Relaxed structures: BaPdPO6

In BaPdPO6, every Ba atom was replaced by Ca or Sr. Each began in the structure of BaPdPO6, and the atoms and the lattice relaxed within its symmetry.

BaPdPO6 (P312), relaxed in r2SCAN (our DFT code):
{"group": "P312", "cell": {"a": 4.933, "c": 5.773}, "sites": [["Ba", "1a", 0, 0, 0], ["O", "6l", 0.4013, 0.0416, 0.673], ["P", "1f", "2/3", "1/3", 0.5], ["Pd", "1d", "1/3", "2/3", 0.5]]}

BaPdPO6 (P312), relaxed in PBEsol (our DFT code):
{"group": "P312", "cell": {"a": 4.928, "c": 5.716}, "sites": [["Ba", "1a", 0, 0, 0], ["O", "6l", 0.4007, 0.0404, 0.6753], ["P", "1f", "2/3", "1/3", 0.5], ["Pd", "1d", "1/3", "2/3", 0.5]]}

BaPdPO6 (P312), relaxed in BLYP (VASP):
{"group": "P312", "cell": {"a": 5.062, "c": 5.818}, "sites": [["Ba", "1a", 0, 0, 0], ["O", "6l", 0.4045, 0.0442, 0.6748], ["P", "1f", "2/3", "1/3", 0.5], ["Pd", "1d", "1/3", "2/3", 0.5]]}

BaPdPO6 (P312), relaxed in r2SCAN+rVV10 (our DFT code):
{"group": "P312", "cell": {"a": 4.92, "c": 5.742}, "sites": [["Ba", "1a", 0, 0, 0], ["O", "6l", 0.4007, 0.0413, 0.674], ["P", "1f", "2/3", "1/3", 0.5], ["Pd", "1d", "1/3", "2/3", 0.5]]}

BaPdPO6 (P312), relaxed in TM (VASP):
{"group": "P312", "cell": {"a": 4.938, "c": 5.766}, "sites": [["Ba", "1a", 0, 0, 0], ["O", "6l", 0.4, 0.042, 0.6747], ["P", "1f", "2/3", "1/3", 0.5], ["Pd", "1d", "1/3", "2/3", 0.5]]}

BaPdPO6 (P312), relaxed in HSE06 (our DFT code):
{"group": "P312", "cell": {"a": 4.904, "c": 5.771}, "sites": [["Ba", "1a", 0, 0, 0], ["O", "6l", 0.4005, 0.0396, 0.6717], ["P", "1f", "2/3", "1/3", 0.5], ["Pd", "1d", "1/3", "2/3", 0.5]]}

CaPdPO6 (P312), relaxed in PBEsol (our DFT code):
{"group": "P312", "cell": {"a": 4.873, "c": 4.959}, "sites": [["Ca", "1a", 0, 0, 0], ["O", "6l", 0.3906, 0.0404, 0.6992], ["P", "1f", "2/3", "1/3", 0.5], ["Pd", "1d", "1/3", "2/3", 0.5]]}

CaPdPO6 (P312), relaxed in BLYP (VASP):
{"group": "P312", "cell": {"a": 4.994, "c": 5.052}, "sites": [["Ca", "1a", 0, 0, 0], ["O", "6l", 0.3932, 0.0438, 0.6982], ["P", "1f", "2/3", "1/3", 0.5], ["Pd", "1d", "1/3", "2/3", 0.5]]}

CaPdPO6 (P312), relaxed in r2SCAN+rVV10 (our DFT code):
{"group": "P312", "cell": {"a": 4.869, "c": 4.94}, "sites": [["Ca", "1a", 0, 0, 0], ["O", "6l", 0.3912, 0.0414, 0.6994], ["P", "1f", "2/3", "1/3", 0.5], ["Pd", "1d", "1/3", "2/3", 0.5]]}

CaPdPO6 (P312), relaxed in TM (VASP):
{"group": "P312", "cell": {"a": 4.891, "c": 4.979}, "sites": [["Ca", "1a", 0, 0, 0], ["O", "6l", 0.391, 0.0421, 0.6996], ["P", "1f", "2/3", "1/3", 0.5], ["Pd", "1d", "1/3", "2/3", 0.5]]}

CaPdPO6 (P312), relaxed in HSE06 (our DFT code):
{"group": "P312", "cell": {"a": 4.848, "c": 5.018}, "sites": [["Ca", "1a", 0, 0, 0], ["O", "6l", 0.3917, 0.0395, 0.6953], ["P", "1f", "2/3", "1/3", 0.5], ["Pd", "1d", "1/3", "2/3", 0.5]]}

SrPdPO6 (P312), relaxed in PBEsol (our DFT code):
{"group": "P312", "cell": {"a": 4.902, "c": 5.33}, "sites": [["O", "6l", 0.3967, 0.0404, 0.6871], ["P", "1f", "2/3", "1/3", 0.5], ["Pd", "1d", "1/3", "2/3", 0.5], ["Sr", "1a", 0, 0, 0]]}

SrPdPO6 (P312), relaxed in BLYP (VASP):
{"group": "P312", "cell": {"a": 5.03, "c": 5.425}, "sites": [["O", "6l", 0.3999, 0.0439, 0.6864], ["P", "1f", "2/3", "1/3", 0.5], ["Pd", "1d", "1/3", "2/3", 0.5], ["Sr", "1a", 0, 0, 0]]}

SrPdPO6 (P312), relaxed in r2SCAN+rVV10 (our DFT code):
{"group": "P312", "cell": {"a": 4.895, "c": 5.328}, "sites": [["O", "6l", 0.3971, 0.0412, 0.6866], ["P", "1f", "2/3", "1/3", 0.5], ["Pd", "1d", "1/3", "2/3", 0.5], ["Sr", "1a", 0, 0, 0]]}

SrPdPO6 (P312), relaxed in TM (VASP):
{"group": "P312", "cell": {"a": 4.916, "c": 5.37}, "sites": [["O", "6l", 0.3966, 0.042, 0.6867], ["P", "1f", "2/3", "1/3", 0.5], ["Pd", "1d", "1/3", "2/3", 0.5], ["Sr", "1a", 0, 0, 0]]}

SrPdPO6 (P312), relaxed in HSE06 (our DFT code):
{"group": "P312", "cell": {"a": 4.877, "c": 5.378}, "sites": [["O", "6l", 0.3968, 0.0395, 0.6834], ["P", "1f", "2/3", "1/3", 0.5], ["Pd", "1d", "1/3", "2/3", 0.5], ["Sr", "1a", 0, 0, 0]]}

CaPdPO6 (P312), held on the lattice of BaPdPO6, relaxed in r2SCAN (our DFT code):
{"group": "P312", "cell": {"a": 4.933, "c": 5.773}, "sites": [["Ca", "1a", 0, 0, 0], ["O", "6l", 0.3934, 0.0416, 0.675], ["P", "1f", "2/3", "1/3", 0.5], ["Pd", "1d", "1/3", "2/3", 0.5]]}

CaPdPO6 (P312), held on the lattice of BaPdPO6, relaxed in PBEsol (our DFT code):
{"group": "P312", "cell": {"a": 4.928, "c": 5.716}, "sites": [["Ca", "1a", 0, 0, 0], ["O", "6l", 0.3928, 0.0404, 0.6772], ["P", "1f", "2/3", "1/3", 0.5], ["Pd", "1d", "1/3", "2/3", 0.5]]}

CaPdPO6 (P312), held on the lattice of BaPdPO6, relaxed in BLYP (VASP):
{"group": "P312", "cell": {"a": 5.063, "c": 5.817}, "sites": [["Ca", "1a", 0, 0, 0], ["O", "6l", 0.3965, 0.0441, 0.6769], ["P", "1f", "2/3", "1/3", 0.5], ["Pd", "1d", "1/3", "2/3", 0.5]]}

CaPdPO6 (P312), held on the lattice of BaPdPO6, relaxed in r2SCAN+rVV10 (our DFT code):
{"group": "P312", "cell": {"a": 4.919, "c": 5.742}, "sites": [["Ca", "1a", 0, 0, 0], ["O", "6l", 0.3925, 0.0413, 0.676], ["P", "1f", "2/3", "1/3", 0.5], ["Pd", "1d", "1/3", "2/3", 0.5]]}

CaPdPO6 (P312), held on the lattice of BaPdPO6, relaxed in TM (VASP):
{"group": "P312", "cell": {"a": 4.938, "c": 5.766}, "sites": [["Ca", "1a", 0, 0, 0], ["O", "6l", 0.3916, 0.0421, 0.6767], ["P", "1f", "2/3", "1/3", 0.5], ["Pd", "1d", "1/3", "2/3", 0.5]]}

CaPdPO6 (P312), held on the lattice of BaPdPO6, relaxed in HSE06 (our DFT code):
{"group": "P312", "cell": {"a": 4.904, "c": 5.772}, "sites": [["Ca", "1a", 0, 0, 0], ["O", "6l", 0.3937, 0.0395, 0.6736], ["P", "1f", "2/3", "1/3", 0.5], ["Pd", "1d", "1/3", "2/3", 0.5]]}
